Relaxed structures: Ni3RuSi8

In Ni3RuSi8, a fraction x of the Ni atoms was replaced by Co. Every composition used one cell of 12 atoms with 3 of these sites, and the atoms and the lattice relaxed.

Co3RuSi8 (Pm-3m), relaxed in PBE (VASP):
{"group": "Pm-3m", "cell": {"a": 5.441}, "sites": [["Co", "3c", 0, 0.5, 0.5], ["Ru", "1a", 0, 0, 0], ["Si", "8g", 0.2579, 0.2579, 0.2579]]}
